Relaxed structures from a DFT study of P on W's site in WSe2 (P63/mmc)

They can include metastable forms and reference structures, such as a clean host or a free molecule. Learned potentials proposed many of the starting structures, and made any amorphous part.

A periodic cell (PSe76W37, charge -3), relaxed in r2SCAN+rVV10:
114
Lattice="-11.5501 -8.5737 0 -13.2001 5.7158 0 -6.6001 0 -13.1509" pbc="T T T"
Se -16.393 -7.644 -11.557
Se -26.349 -1.935 -11.557
Se -11.591 0.925 -11.554
Se -8.35 0.929 -11.552
Se -24.731 -4.777 -11.526
Se -21.428 -4.767 -11.513
Se -14.878 -4.772 -11.507
Se -18.152 -4.708 -11.519
Se -23.078 -1.91 -11.526
Se -19.798 -1.876 -11.534
Se -16.507 -1.876 -11.537
Se -13.22 -1.921 -11.526
Se -9.931 -1.929 -11.531
Se -24.765 0.934 -11.529
Se -21.457 0.967 -11.529
Se -18.155 0.974 -11.53
Se -14.853 0.951 -11.535
Se -19.803 3.828 -11.525
Se -16.476 3.795 -11.531
P -18.15 -7.385 -9.86
W -14.739 -6.698 -9.864
W -26.379 -3.819 -9.864
W -23.082 -3.817 -9.864
W -19.805 -3.76 -9.866
W -16.506 -3.753 -9.865
W -13.214 -3.826 -9.864
W -24.737 -0.98 -9.864
W -11.571 -0.963 -9.864
W -8.305 -0.978 -9.864
W -21.44 -0.926 -9.864
W -18.152 -0.924 -9.865
W -14.863 -0.938 -9.864
W -23.123 1.89 -9.864
W -19.807 1.918 -9.864
W -16.49 1.9 -9.864
W -13.206 1.88 -9.864
W -10.003 1.888 -9.864
W -18.101 4.743 -9.864
Se -16.392 -7.644 -8.17
Se -21.427 -4.767 -8.216
Se -14.879 -4.771 -8.222
Se -11.565 -4.782 -8.2
Se -18.153 -4.713 -8.216
Se -26.349 -1.935 -8.171
Se -23.078 -1.91 -8.202
Se -19.797 -1.877 -8.195
Se -16.508 -1.877 -8.192
Se -13.22 -1.921 -8.202
Se -9.931 -1.929 -8.197
Se -11.591 0.925 -8.174
Se -8.351 0.928 -8.174
Se -21.457 0.967 -8.199
Se -18.155 0.973 -8.198
Se -14.854 0.95 -8.193
Se -19.803 3.828 -8.202
Se -16.476 3.795 -8.197
Se -13.181 3.797 -8.202
Se -18.149 -6.667 -4.962
Se -14.849 -6.667 -4.955
Se -11.549 -6.666 -4.952
Se -23.101 -3.808 -4.957
Se -19.799 -3.81 -4.963
Se -16.501 -3.813 -4.964
Se -13.198 -3.811 -4.955
Se -9.901 -3.811 -4.951
Se -21.452 -0.952 -4.952
Se -18.151 -0.953 -4.957
Se -14.848 -0.955 -4.953
Se -11.548 -0.955 -4.953
Se -8.248 -0.954 -4.954
Se -4.95 -0.951 -4.955
Se -19.801 1.905 -4.954
Se -16.501 1.906 -4.953
Se -13.2 1.906 -4.956
Se -9.899 1.907 -4.957
Se -14.85 4.766 -4.954
W -13.199 -7.618 -3.287
W -21.45 -4.76 -3.29
W -18.15 -4.761 -3.295
W -14.85 -4.76 -3.288
W -11.55 -4.761 -3.281
W -8.25 -4.762 -3.286
W -23.102 -1.904 -3.285
W -19.802 -1.907 -3.29
W -16.501 -1.909 -3.292
W -13.198 -1.909 -3.285
W -9.898 -1.907 -3.285
W -6.599 -1.907 -3.286
W -18.151 0.953 -3.287
W -14.849 0.952 -3.289
W -11.549 0.953 -3.291
W -8.248 0.954 -3.292
W -4.949 0.954 -3.289
W -16.499 3.813 -3.288
W -13.2 3.811 -3.289
Se -14.85 -6.666 -1.621
Se -11.55 -6.667 -1.614
Se -23.101 -3.811 -1.621
Se -19.799 -3.812 -1.623
Se -16.502 -3.811 -1.621
Se -13.2 -3.812 -1.613
Se -9.901 -3.811 -1.612
Se -6.6 -3.811 -1.617
Se -21.45 -0.953 -1.619
Se -18.149 -0.955 -1.624
Se -14.852 -0.955 -1.624
Se -11.549 -0.952 -1.62
Se -8.248 -0.951 -1.622
Se -4.949 -0.95 -1.621
Se -16.499 1.906 -1.623
Se -13.198 1.905 -1.622
Se -9.899 1.906 -1.626
Se -6.6 1.908 -1.625
Se -14.848 4.766 -1.621

A periodic cell (PSe36W17, charge +1, atomic moments summing to 1.7 μB), relaxed in r2SCAN+rVV10:
54
Lattice="9.9001 0 0 4.95 8.5737 0 0 0 13.1509" pbc="T T T"
Se 4.961 0.935 1.552
Se 3.276 3.8 1.633
Se 6.608 3.819 1.63
Se 4.958 6.668 1.629
Se 8.289 6.696 1.568
Se 11.534 6.695 1.555
Se 1.662 0.932 1.699
Se 8.251 0.951 1.702
Se 9.889 3.838 1.701
W 3.404 1.872 3.282
W 6.494 1.891 3.282
P 9.934 1.944 3.303
W 4.935 4.75 3.281
W 8.214 4.862 3.283
W 11.572 4.871 3.281
W 6.662 7.54 3.281
W 13.137 7.537 3.279
W 9.913 7.633 3.282
Se 1.667 0.928 4.872
Se 8.248 0.95 4.866
Se 3.276 3.8 4.93
Se 6.608 3.818 4.933
Se 9.89 3.841 4.873
Se 4.958 6.667 4.932
Se 4.962 0.933 5.013
Se 8.289 6.695 4.996
Se 11.537 6.695 5.008
Se 3.297 1.901 8.201
Se 6.6 1.901 8.2
Se 9.898 1.902 8.2
Se 4.947 4.759 8.203
Se 8.25 4.759 8.201
Se 11.547 4.758 8.2
Se 6.597 7.62 8.202
Se 9.899 7.62 8.207
Se 13.199 7.621 8.2
W 1.653 0.957 9.86
W 4.955 0.962 9.861
W 8.256 0.957 9.86
W 3.302 3.813 9.861
W 6.606 3.813 9.86
W 9.904 3.814 9.86
W 4.954 6.674 9.862
W 8.252 6.671 9.861
W 11.558 6.671 9.86
Se 3.294 1.903 11.522
Se 6.601 1.903 11.521
Se 9.897 1.904 11.52
Se 4.946 4.761 11.518
Se 8.248 4.76 11.519
Se 11.546 4.761 11.52
Se 6.597 7.622 11.521
Se 9.899 7.62 11.514
Se 13.197 7.623 11.522

A periodic cell (PSe36W17, atomic moments summing to 0.9 μB), relaxed in r2SCAN+rVV10:
54
Lattice="9.9001 0 0 4.95 8.5737 0 0 0 13.1509" pbc="T T T"
Se 4.967 0.876 1.555
Se 9.873 3.873 1.619
Se 4.945 6.594 1.639
Se 8.235 6.683 1.63
Se 11.543 6.666 1.599
Se 8.197 0.933 1.703
Se 1.701 0.962 1.701
Se 3.256 3.75 1.666
Se 6.611 3.761 1.651
W 3.421 1.79 3.309
W 6.474 1.818 3.31
W 4.93 4.678 3.3
W 8.247 4.794 3.269
W 11.515 4.806 3.28
W 13.169 7.516 3.313
W 6.587 7.564 3.315
W 9.907 7.607 3.3
P 9.894 1.094 3.367
Se 9.881 3.775 4.841
Se 3.247 3.755 4.928
Se 6.627 3.772 4.937
Se 1.752 0.907 4.97
Se 8.156 0.887 4.974
Se 4.945 6.582 4.979
Se 8.252 6.644 4.966
Se 11.533 6.64 4.995
Se 4.969 0.866 5.06
Se 3.296 1.912 8.223
Se 6.599 1.912 8.223
Se 9.897 1.919 8.223
Se 4.945 4.769 8.223
Se 8.249 4.771 8.219
Se 11.542 4.769 8.217
Se 6.595 7.629 8.223
Se 9.897 7.626 8.227
Se 13.199 7.63 8.222
W 1.651 0.968 9.882
W 4.953 0.967 9.882
W 8.256 0.967 9.882
W 3.299 3.825 9.882
W 6.605 3.826 9.883
W 9.902 3.83 9.885
W 4.952 6.681 9.883
W 8.25 6.68 9.883
W 11.556 6.679 9.882
Se 3.295 1.912 11.543
Se 6.599 1.912 11.542
Se 9.896 1.917 11.544
Se 4.945 4.769 11.543
Se 8.246 4.772 11.548
Se 11.546 4.772 11.547
Se 6.594 7.632 11.543
Se 9.898 7.627 11.539
Se 13.197 7.631 11.544

A periodic cell (PSe36W17, charge +1, net moment 2 μB), relaxed in HSE06:
54
Lattice="9.9001 0 0 4.95 8.5737 0 0 0 13.1509" pbc="T T T"
Se 1.75 0.857 1.565
Se 4.992 0.949 1.621
Se 3.328 3.829 1.603
Se 9.864 3.951 1.568
Se 8.307 6.705 1.581
Se 11.565 6.71 1.626
Se 6.607 3.781 1.669
Se 4.925 6.686 1.669
Se 8.421 1.051 2.074
P 10.599 2.309 3.119
W 3.35 1.916 3.268
W 4.957 4.762 3.296
W 8.224 4.85 3.264
W 11.58 4.795 3.268
W 6.66 7.553 3.262
W 9.901 7.626 3.303
W 6.497 1.887 3.379
W 13.135 7.538 3.38
Se 1.604 0.896 4.835
Se 9.823 3.796 4.836
Se 3.296 3.81 4.947
Se 4.875 0.935 5.017
Se 8.12 0.875 5.038
Se 6.611 3.835 4.952
Se 11.493 6.613 5.01
Se 4.976 6.66 4.952
Se 8.27 6.685 4.972
Se 3.295 1.905 8.201
Se 6.602 1.902 8.198
Se 9.9 1.905 8.201
Se 4.949 4.763 8.201
Se 8.252 4.762 8.202
Se 11.547 4.758 8.201
Se 6.599 7.623 8.203
Se 9.898 7.62 8.204
Se 13.199 7.623 8.198
W 4.955 0.959 9.848
W 8.254 0.957 9.849
W 3.304 3.814 9.849
W 6.606 3.812 9.849
W 11.557 6.673 9.848
W 1.652 0.959 9.854
W 9.905 3.812 9.854
W 4.953 6.675 9.85
W 8.254 6.673 9.852
Se 3.301 1.905 11.5
Se 6.602 1.902 11.502
Se 9.895 1.902 11.504
Se 4.95 4.762 11.499
Se 8.246 4.761 11.5
Se 11.552 4.764 11.499
Se 6.597 7.62 11.501
Se 9.903 7.622 11.497
Se 13.198 7.624 11.502

A periodic cell (PSe36W17, net moment 1 μB), relaxed in HSE06:
54
Lattice="9.9001 0 0 4.95 8.5737 0 0 0 13.1509" pbc="T T T"
Se 1.759 0.858 1.538
Se 9.869 3.96 1.542
Se 5.01 0.955 1.621
Se 3.335 3.833 1.586
Se 8.314 6.71 1.555
Se 11.581 6.724 1.628
Se 6.617 3.775 1.67
Se 4.924 6.698 1.669
Se 8.437 1.06 2.046
P 10.572 2.296 3.067
W 3.354 1.917 3.242
W 11.582 4.798 3.242
W 8.228 4.869 3.246
W 6.677 7.548 3.244
W 4.961 4.766 3.286
W 9.9 7.625 3.294
W 6.531 1.881 3.38
W 13.147 7.571 3.384
Se 1.593 0.902 4.795
Se 9.824 3.785 4.798
Se 3.294 3.809 4.922
Se 6.623 3.837 4.936
Se 4.984 6.67 4.938
Se 4.886 0.942 4.992
Se 11.505 6.616 4.987
Se 8.279 6.69 4.966
Se 8.084 0.853 5.122
Se 3.303 1.909 8.213
Se 6.604 1.912 8.21
Se 9.906 1.909 8.21
Se 4.956 4.767 8.215
Se 8.257 4.766 8.216
Se 11.554 4.763 8.213
Se 6.605 7.626 8.216
Se 9.905 7.625 8.216
Se 13.207 7.621 8.21
W 1.659 0.963 9.866
W 4.962 0.964 9.864
W 8.259 0.96 9.857
W 3.311 3.819 9.864
W 6.61 3.816 9.866
W 9.911 3.816 9.866
W 4.959 6.677 9.867
W 8.261 6.677 9.867
W 11.563 6.676 9.863
Se 3.307 1.91 11.514
Se 6.61 1.905 11.517
Se 9.9 1.905 11.515
Se 4.957 4.766 11.516
Se 8.255 4.764 11.514
Se 11.557 4.767 11.513
Se 6.604 7.625 11.515
Se 9.91 7.627 11.512
Se 13.204 7.63 11.516

A periodic cell (PSe36W17, charge -1), relaxed in HSE06:
54
Lattice="9.9001 0 0 4.95 8.5737 0 0 0 13.1509" pbc="T T T"
Se 1.735 0.844 1.543
Se 9.846 3.946 1.544
Se 4.995 0.945 1.605
Se 3.298 3.811 1.592
Se 8.288 6.694 1.575
Se 11.566 6.714 1.615
Se 6.589 3.768 1.653
Se 4.906 6.676 1.652
Se 8.431 1.056 2.05
P 10.566 2.29 3.09
W 3.337 1.876 3.239
W 8.212 4.828 3.236
W 11.538 4.801 3.24
W 6.635 7.551 3.235
W 4.934 4.748 3.271
W 9.893 7.621 3.281
W 6.524 1.878 3.358
W 13.147 7.565 3.363
Se 1.58 0.885 4.791
Se 9.806 3.782 4.797
Se 3.268 3.793 4.904
Se 6.595 3.828 4.918
Se 4.964 6.648 4.921
Se 8.259 6.677 4.928
Se 4.891 0.933 4.982
Se 11.501 6.625 4.973
Se 8.08 0.849 5.119
Se 3.284 1.896 8.194
Se 6.587 1.899 8.188
Se 9.888 1.897 8.191
Se 4.938 4.755 8.196
Se 8.238 4.754 8.197
Se 11.534 4.751 8.194
Se 6.586 7.613 8.197
Se 9.886 7.613 8.195
Se 13.189 7.612 8.188
W 8.241 0.948 9.838
W 1.641 0.95 9.847
W 4.944 0.953 9.844
W 3.292 3.807 9.845
W 6.591 3.803 9.848
W 9.892 3.805 9.847
W 4.939 6.665 9.848
W 8.243 6.665 9.848
W 11.546 6.665 9.842
Se 3.288 1.897 11.495
Se 6.591 1.892 11.499
Se 9.882 1.894 11.496
Se 4.937 4.754 11.497
Se 8.236 4.753 11.496
Se 11.538 4.756 11.494
Se 6.585 7.612 11.497
Se 9.892 7.615 11.494
Se 13.185 7.618 11.498

A periodic cell (PSe36W17, charge -2, net moment 1 μB), relaxed in HSE06:
54
Lattice="9.9001 0 0 4.95 8.5737 0 0 0 13.1509" pbc="T T T"
Se 1.705 0.874 1.594
Se 4.955 0.946 1.596
Se 3.289 3.805 1.62
Se 9.856 3.907 1.591
Se 8.277 6.692 1.597
Se 11.546 6.679 1.608
Se 8.255 0.953 1.723
Se 6.603 3.792 1.653
Se 4.935 6.671 1.651
P 10.5 2.257 3.237
W 3.333 1.872 3.269
W 6.542 1.869 3.291
W 4.936 4.749 3.277
W 8.231 4.834 3.27
W 11.531 4.797 3.27
W 6.646 7.565 3.271
W 9.901 7.628 3.278
W 13.152 7.584 3.295
Se 1.681 0.883 4.919
Se 8.195 0.914 4.942
Se 3.282 3.801 4.923
Se 6.605 3.802 4.904
Se 9.85 3.876 4.926
Se 4.946 6.666 4.909
Se 8.274 6.687 4.949
Se 4.937 0.943 4.962
Se 11.534 6.662 4.952
Se 3.293 1.901 8.189
Se 6.597 1.898 8.183
Se 9.893 1.901 8.186
Se 4.945 4.76 8.19
Se 8.244 4.758 8.189
Se 11.543 4.758 8.188
Se 6.592 7.617 8.19
Se 9.895 7.619 8.191
Se 13.194 7.621 8.181
W 1.648 0.953 9.842
W 4.951 0.957 9.843
W 8.246 0.951 9.84
W 3.298 3.81 9.842
W 6.599 3.805 9.843
W 9.898 3.81 9.843
W 4.944 6.672 9.843
W 8.247 6.668 9.842
W 11.554 6.669 9.84
Se 3.293 1.901 11.495
Se 6.599 1.897 11.502
Se 9.892 1.899 11.497
Se 4.945 4.759 11.495
Se 8.243 4.758 11.494
Se 11.545 4.759 11.495
Se 6.593 7.618 11.495
Se 9.897 7.617 11.492
Se 13.193 7.621 11.5

A periodic cell (PSe36W17, charge -3), relaxed in HSE06:
54
Lattice="9.9001 0 0 4.95 8.5737 0 0 0 13.1509" pbc="T T T"
Se 1.758 0.939 1.601
Se 4.972 0.931 1.562
Se 8.163 0.929 1.603
Se 6.592 3.826 1.643
Se 9.891 3.838 1.648
Se 4.954 6.676 1.643
Se 11.541 6.679 1.615
Se 3.268 3.805 1.661
Se 8.259 6.663 1.654
P 9.903 1.205 3.291
W 3.414 1.858 3.289
W 6.494 1.903 3.285
W 4.931 4.764 3.286
W 8.245 4.762 3.283
W 11.516 4.811 3.285
W 6.629 7.631 3.288
W 9.913 7.646 3.287
W 13.151 7.59 3.29
Se 3.269 3.806 4.913
Se 6.595 3.826 4.925
Se 9.889 3.82 4.909
Se 4.956 6.674 4.936
Se 8.259 6.658 4.918
Se 1.758 0.936 4.974
Se 4.977 0.928 5.013
Se 8.164 0.931 4.973
Se 11.539 6.674 4.961
Se 3.3 1.903 8.209
Se 6.598 1.902 8.21
Se 9.899 1.908 8.208
Se 4.946 4.763 8.204
Se 8.252 4.759 8.202
Se 11.544 4.76 8.206
Se 6.597 7.614 8.209
Se 9.898 7.621 8.212
Se 13.199 7.623 8.207
W 1.654 0.955 9.863
W 4.95 0.959 9.869
W 8.257 0.955 9.864
W 3.303 3.813 9.864
W 6.602 3.817 9.86
W 9.899 3.816 9.867
W 4.949 6.668 9.864
W 8.251 6.662 9.865
W 11.556 6.67 9.864
Se 3.295 1.903 11.523
Se 6.604 1.904 11.52
Se 9.9 1.904 11.522
Se 4.95 4.761 11.523
Se 8.245 4.757 11.526
Se 11.546 4.76 11.523
Se 6.597 7.616 11.517
Se 9.898 7.616 11.517
Se 13.199 7.62 11.52

A periodic cell (PSe36W17, charge +1), relaxed in HSE06:
54
Lattice="9.9001 0 0 4.95 8.5737 0 0 0 13.1509" pbc="T T T"
Se 8.316 6.716 1.52
Se 1.753 0.864 1.551
Se 4.997 0.95 1.625
Se 3.36 3.843 1.575
Se 9.871 3.962 1.552
Se 11.558 6.705 1.621
Se 6.641 3.759 1.688
Se 4.928 6.704 1.667
Se 8.365 1.001 1.971
P 10.569 2.302 3.054
W 3.346 1.94 3.236
W 11.603 4.782 3.238
W 6.697 7.526 3.246
W 4.971 4.768 3.291
W 8.229 4.913 3.252
W 9.874 7.613 3.293
W 6.512 1.845 3.396
W 13.117 7.557 3.364
Se 1.576 0.903 4.777
Se 9.832 3.797 4.786
Se 3.311 3.815 4.931
Se 6.641 3.826 4.943
Se 4.975 6.688 4.935
Se 4.851 0.933 4.993
Se 11.495 6.608 4.986
Se 8.279 6.699 5.003
Se 8.048 0.836 5.111
Se 3.297 1.905 8.219
Se 6.596 1.907 8.216
Se 9.899 1.905 8.215
Se 4.951 4.763 8.22
Se 8.252 4.761 8.221
Se 11.548 4.759 8.219
Se 6.598 7.623 8.222
Se 9.899 7.621 8.221
Se 13.201 7.615 8.218
W 1.653 0.96 9.869
W 4.956 0.96 9.867
W 8.254 0.957 9.862
W 3.307 3.817 9.869
W 6.605 3.814 9.87
W 9.906 3.812 9.869
W 4.955 6.673 9.871
W 8.256 6.674 9.87
W 11.557 6.673 9.867
Se 3.3 1.905 11.516
Se 6.603 1.901 11.518
Se 9.894 1.902 11.516
Se 4.951 4.762 11.519
Se 8.25 4.76 11.515
Se 11.55 4.763 11.515
Se 6.599 7.622 11.516
Se 9.902 7.622 11.514
Se 13.198 7.624 11.517

A periodic cell (PSe36W17, charge +1, net moment 2 μB), relaxed in DD-RSH-CAM:
54
Lattice="9.9001 0 0 4.95 8.5737 0 0 0 13.1509" pbc="T T T"
Se 1.75 0.857 1.56
Se 4.992 0.949 1.617
Se 3.328 3.829 1.599
Se 9.864 3.951 1.563
Se 8.307 6.706 1.577
Se 11.566 6.71 1.623
Se 6.607 3.78 1.665
Se 4.925 6.686 1.665
Se 8.419 1.05 2.069
P 10.597 2.307 3.119
W 3.351 1.917 3.268
W 4.958 4.762 3.296
W 8.223 4.849 3.264
W 11.58 4.794 3.268
W 6.66 7.553 3.262
W 9.9 7.626 3.304
W 6.498 1.888 3.38
W 13.137 7.539 3.382
Se 1.604 0.896 4.839
Se 9.823 3.795 4.84
Se 4.875 0.935 5.022
Se 8.121 0.875 5.045
Se 3.297 3.811 4.951
Se 6.611 3.835 4.957
Se 11.494 6.613 5.015
Se 4.977 6.66 4.957
Se 8.27 6.685 4.976
Se 3.294 1.904 8.196
Se 6.602 1.901 8.194
Se 9.899 1.905 8.197
Se 4.949 4.762 8.197
Se 8.252 4.761 8.199
Se 11.546 4.758 8.196
Se 6.598 7.623 8.199
Se 9.898 7.62 8.2
Se 13.199 7.623 8.194
W 4.956 0.96 9.848
W 8.254 0.956 9.848
W 3.304 3.814 9.849
W 6.606 3.812 9.848
W 4.953 6.675 9.85
W 11.557 6.673 9.848
W 1.652 0.959 9.853
W 9.905 3.812 9.854
W 8.254 6.673 9.852
Se 3.301 1.905 11.504
Se 6.602 1.902 11.506
Se 9.894 1.902 11.508
Se 4.95 4.762 11.502
Se 8.246 4.76 11.504
Se 11.551 4.763 11.503
Se 6.597 7.62 11.504
Se 9.903 7.622 11.5
Se 13.198 7.624 11.506

A periodic cell (PSe36W17, net moment 1 μB), relaxed in DD-RSH-CAM:
54
Lattice="9.9001 0 0 4.95 8.5737 0 0 0 13.1509" pbc="T T T"
Se 1.759 0.859 1.532
Se 9.869 3.96 1.536
Se 5.01 0.955 1.617
Se 3.335 3.833 1.581
Se 8.314 6.711 1.551
Se 11.581 6.724 1.623
Se 6.617 3.775 1.665
Se 4.924 6.698 1.664
Se 8.437 1.06 2.044
P 10.57 2.295 3.066
W 3.354 1.917 3.241
W 11.582 4.798 3.242
W 8.228 4.868 3.246
W 6.675 7.548 3.243
W 4.961 4.766 3.285
W 9.899 7.625 3.294
W 6.53 1.882 3.38
W 13.149 7.57 3.384
Se 1.594 0.903 4.799
Se 9.825 3.785 4.802
Se 3.295 3.809 4.926
Se 6.623 3.838 4.941
Se 4.985 6.67 4.943
Se 4.886 0.943 4.997
Se 11.505 6.616 4.992
Se 8.279 6.69 4.969
Se 8.086 0.854 5.125
Se 3.302 1.909 8.21
Se 6.603 1.912 8.207
Se 9.906 1.909 8.206
Se 4.956 4.767 8.211
Se 8.257 4.765 8.212
Se 11.553 4.763 8.21
Se 6.605 7.625 8.213
Se 9.905 7.625 8.212
Se 13.207 7.621 8.207
W 1.659 0.963 9.866
W 4.962 0.965 9.864
W 8.259 0.96 9.857
W 3.311 3.819 9.864
W 6.61 3.817 9.867
W 9.911 3.816 9.866
W 4.959 6.677 9.867
W 8.261 6.677 9.867
W 11.564 6.677 9.863
Se 3.307 1.909 11.518
Se 6.61 1.905 11.521
Se 9.9 1.905 11.519
Se 4.956 4.766 11.52
Se 8.254 4.764 11.518
Se 11.557 4.767 11.517
Se 6.604 7.625 11.519
Se 9.91 7.627 11.516
Se 13.204 7.63 11.52

A periodic cell (PSe36W17, charge -1), relaxed in DD-RSH-CAM:
54
Lattice="9.9001 0 0 4.95 8.5737 0 0 0 13.1509" pbc="T T T"
Se 1.735 0.845 1.537
Se 9.847 3.946 1.538
Se 4.995 0.945 1.6
Se 3.297 3.81 1.587
Se 6.59 3.768 1.649
Se 4.906 6.676 1.648
Se 8.288 6.694 1.57
Se 11.566 6.714 1.611
Se 8.431 1.056 2.047
P 10.565 2.289 3.089
W 3.337 1.876 3.238
W 8.213 4.828 3.236
W 11.538 4.801 3.239
W 6.635 7.552 3.234
W 4.934 4.748 3.27
W 9.892 7.62 3.281
W 6.522 1.879 3.358
W 13.146 7.564 3.363
Se 1.581 0.886 4.795
Se 9.806 3.781 4.801
Se 3.268 3.793 4.909
Se 6.596 3.828 4.922
Se 4.965 6.649 4.925
Se 8.259 6.677 4.932
Se 4.892 0.933 4.987
Se 11.501 6.625 4.979
Se 8.081 0.849 5.123
Se 3.284 1.896 8.19
Se 6.587 1.899 8.185
Se 9.887 1.897 8.187
Se 4.938 4.755 8.192
Se 8.238 4.753 8.193
Se 11.534 4.751 8.19
Se 6.586 7.612 8.194
Se 9.886 7.613 8.191
Se 13.188 7.611 8.184
W 8.241 0.948 9.838
W 1.641 0.95 9.847
W 4.944 0.953 9.844
W 3.292 3.807 9.845
W 6.591 3.803 9.848
W 9.893 3.805 9.848
W 4.939 6.665 9.848
W 8.243 6.665 9.849
W 11.546 6.665 9.842
Se 3.288 1.897 11.499
Se 6.591 1.892 11.503
Se 9.881 1.893 11.5
Se 4.937 4.754 11.501
Se 8.236 4.752 11.5
Se 11.538 4.755 11.498
Se 6.585 7.612 11.501
Se 9.892 7.614 11.498
Se 13.185 7.618 11.502

A periodic cell (PSe36W17, charge -2, net moment 1 μB), relaxed in DD-RSH-CAM:
54
Lattice="9.9001 0 0 4.95 8.5737 0 0 0 13.1509" pbc="T T T"
Se 1.704 0.875 1.59
Se 4.956 0.946 1.591
Se 3.289 3.805 1.616
Se 6.603 3.792 1.649
Se 9.857 3.907 1.588
Se 4.936 6.672 1.648
Se 8.277 6.692 1.593
Se 11.546 6.68 1.603
Se 8.256 0.953 1.719
P 10.498 2.256 3.236
W 3.334 1.872 3.269
W 6.541 1.869 3.291
W 4.936 4.748 3.277
W 8.232 4.834 3.27
W 11.531 4.798 3.27
W 6.646 7.565 3.271
W 9.901 7.628 3.278
W 13.151 7.584 3.295
Se 1.68 0.884 4.922
Se 8.196 0.914 4.948
Se 3.282 3.801 4.928
Se 6.606 3.802 4.908
Se 9.85 3.875 4.929
Se 4.946 6.667 4.913
Se 4.938 0.943 4.967
Se 8.275 6.687 4.953
Se 11.534 6.662 4.957
Se 3.293 1.901 8.185
Se 6.597 1.898 8.178
Se 9.892 1.9 8.182
Se 4.945 4.76 8.186
Se 8.244 4.757 8.185
Se 11.543 4.757 8.184
Se 6.591 7.617 8.186
Se 9.895 7.619 8.187
Se 13.193 7.621 8.176
W 1.648 0.953 9.842
W 4.952 0.957 9.843
W 8.246 0.951 9.84
W 3.298 3.81 9.842
W 6.599 3.805 9.843
W 9.898 3.811 9.843
W 4.944 6.672 9.843
W 8.247 6.668 9.842
W 11.554 6.669 9.84
Se 3.293 1.901 11.499
Se 6.599 1.896 11.506
Se 9.891 1.899 11.501
Se 4.945 4.758 11.499
Se 8.242 4.757 11.498
Se 11.545 4.759 11.498
Se 6.592 7.617 11.499
Se 9.897 7.617 11.496
Se 13.192 7.622 11.505

A periodic cell (PSe36W17, charge -3), relaxed in DD-RSH-CAM:
54
Lattice="9.9001 0 0 4.95 8.5737 0 0 0 13.1509" pbc="T T T"
Se 1.757 0.94 1.598
Se 4.973 0.931 1.558
Se 8.164 0.93 1.6
Se 6.593 3.825 1.64
Se 9.892 3.838 1.646
Se 4.955 6.676 1.64
Se 8.259 6.664 1.65
Se 11.541 6.681 1.61
Se 3.267 3.804 1.658
P 9.903 1.207 3.291
W 3.414 1.856 3.289
W 6.495 1.901 3.284
W 4.93 4.764 3.286
W 8.246 4.764 3.282
W 11.515 4.814 3.285
W 6.629 7.632 3.288
W 9.913 7.645 3.287
W 13.152 7.589 3.291
Se 3.268 3.805 4.917
Se 6.596 3.825 4.927
Se 9.89 3.819 4.91
Se 4.956 6.673 4.94
Se 8.259 6.659 4.923
Se 1.758 0.937 4.977
Se 4.978 0.927 5.017
Se 8.166 0.932 4.977
Se 11.539 6.676 4.966
Se 3.3 1.903 8.205
Se 6.598 1.902 8.206
Se 9.899 1.908 8.205
Se 4.946 4.763 8.199
Se 8.251 4.759 8.197
Se 11.543 4.76 8.202
Se 6.596 7.613 8.205
Se 9.898 7.622 8.208
Se 13.199 7.623 8.202
W 1.655 0.955 9.863
W 4.95 0.96 9.869
W 8.257 0.954 9.864
W 3.304 3.813 9.864
W 6.601 3.817 9.86
W 9.899 3.816 9.867
W 4.948 6.668 9.864
W 8.251 6.662 9.865
W 11.557 6.67 9.864
Se 3.295 1.903 11.527
Se 6.604 1.904 11.525
Se 9.9 1.904 11.526
Se 4.95 4.761 11.527
Se 8.244 4.756 11.53
Se 11.545 4.76 11.527
Se 6.596 7.615 11.521
Se 9.898 7.615 11.522
Se 13.199 7.62 11.524

A periodic cell (PSe36W17, charge +1), relaxed in DD-RSH-CAM:
54
Lattice="9.9001 0 0 4.95 8.5737 0 0 0 13.1509" pbc="T T T"
Se 1.755 0.865 1.545
Se 9.871 3.965 1.544
Se 8.318 6.719 1.52
Se 5.001 0.952 1.62
Se 3.358 3.841 1.568
Se 11.559 6.705 1.614
Se 6.639 3.762 1.68
Se 4.93 6.699 1.657
Se 8.367 1.002 1.973
P 10.556 2.296 3.051
W 3.345 1.94 3.235
W 11.603 4.782 3.238
W 6.687 7.527 3.245
W 4.968 4.763 3.291
W 8.226 4.905 3.251
W 9.877 7.614 3.294
W 6.509 1.851 3.401
W 13.123 7.549 3.362
Se 1.576 0.902 4.783
Se 9.836 3.801 4.791
Se 3.309 3.814 4.936
Se 4.978 6.684 4.943
Se 4.85 0.934 5.001
Se 6.642 3.831 4.952
Se 11.499 6.612 4.994
Se 8.281 6.7 5.003
Se 8.053 0.837 5.115
Se 3.296 1.905 8.214
Se 6.596 1.905 8.21
Se 9.899 1.905 8.21
Se 4.951 4.762 8.216
Se 8.252 4.76 8.215
Se 11.547 4.758 8.214
Se 6.597 7.622 8.217
Se 9.898 7.621 8.216
Se 13.2 7.615 8.213
W 1.655 0.962 9.87
W 4.958 0.962 9.867
W 8.256 0.958 9.861
W 3.309 3.817 9.869
W 6.607 3.814 9.869
W 9.908 3.814 9.87
W 4.956 6.674 9.872
W 8.258 6.675 9.87
W 11.559 6.674 9.867
Se 3.299 1.905 11.521
Se 6.603 1.9 11.523
Se 9.893 1.901 11.521
Se 4.951 4.761 11.523
Se 8.248 4.759 11.52
Se 11.549 4.762 11.52
Se 6.598 7.622 11.521
Se 9.901 7.622 11.519
Se 13.197 7.625 11.523
